Hexagonal YBiCu2O4 from first principles

This crystal was modelled from YCuO2 (P63/mmc) by making a 2 + 2 superlattice of Y and Bi (0001) planes.

VASP relaxed the cell in HSE06, with PBE PAW potentials (O, Cu, Y_sv, Bi_d), a 520 eV cutoff, Gaussian smearing of 0.02 eV, 25% exact exchange screened at 0.2 1/Å, and energies, forces and stresses corrected to twice the k-points along each axis by r2SCAN's change. That geometry also served for LDA+U (GPAW; U = 5.0 eV on Cu 3d) and M11-L (VASP). A copy was also relaxed with r2SCAN (VASP).

Computing times, on virtual CPUs of a shared Intel Xeon server
Method | k-points | One run
HSE06 (VASP) | 4×4×1 | not given
r2SCAN (VASP) | 8×8×1 | not given
LDA+U (GPAW) | 8×8×1 | 6.2 min on 2 CPUs
M11-L (VASP) | 8×8×1 | not given
One run is the wall time to compute the 16-atom cell from scratch, at fixed geometry with those k-points, plus any analysis of its bands, orbitals and charges, which differs between methods. Semilocal runs correct the energies, forces and stresses of HSE06 (VASP) for a coarse k-mesh, and a single run's time leaves them out.

Spin-orbit coupling is left out of the properties listed below, though the crystal holds Bi. Optical values are for the mean permittivity over polarisations, from direct transitions, broadened by 0.1 eV or more, and lack excitons, local fields and phonons. They have a k-mesh of their own (12×12×2), which can leave them a few per cent off. For HSE06 they come from its own bands, often on a coarser mesh. The onset of absorption is not the band gap. In tests on known crystals, it was typically 23% too low in PBEsol and 8% too low in r2SCAN, but 9% too high with the hybrid HSE06. In tests on transparent crystals, the index at 589 nm was typically 11% too high in PBEsol and 6% too high in r2SCAN, and 3 or 4% off with the hybrid HSE06. In tests on known crystals, the index and extinction at 193 nm were typically 0.1 off, and at times 0.6. A method whose gap is too narrow can find absorption in a crystal that is really transparent at that wavelength. M11-L is a meta-GGA of the Minnesota family, with one local exchange at short range and another at long range. M11-L typically makes a semiconductor's gap 0.6 eV too narrow. The HSE06 k-mesh is coarse, which can put its gap about 0.1 eV off.

Hexagonal, P-6m2 (No. 187), with a = 3.598 Å, c = 23.156 Å
O 2i (2/3, 1/3, 0.0789), 2i (2/3, 1/3, 0.4213), 2h (1/3, 2/3, 0.3355), 2h (1/3, 2/3, 0.1779)
Cu 1e (2/3, 1/3, 0), 1f (2/3, 1/3, 1/2), 2h (1/3, 2/3, 0.2569)
Bi 2g (0, 0, 0.1284)
Y 2g (0, 0, 0.3784)

Y has 6 O at 2.30 Å; Bi has 6 O at 2.37 Å.

Property | Method and value
Band gap (eV) | HSE06 gives 1.89, r2SCAN gives 0.98, LDA+U gives 0.92, M11-L gives 1.52
Formation energy (eV/atom) | HSE06 gives −1.702, r2SCAN gives −1.765
Volume per atom (Å³) | HSE06 gives 16.22, r2SCAN gives 16.24
Onset of strong absorption (10 per μm), in eV | HSE06 gives 3.54, r2SCAN gives 2.69
Reflectance at 589 nm (%) | HSE06 gives 14.0, r2SCAN gives 20.9
Refractive index at 589 nm | HSE06 gives 2.20, r2SCAN gives 2.69
Extinction coefficient at 193 nm | HSE06 gives 1.09, r2SCAN gives 1.34

In HSE06 the gap is indirect; the conduction edge is mainly Bi p.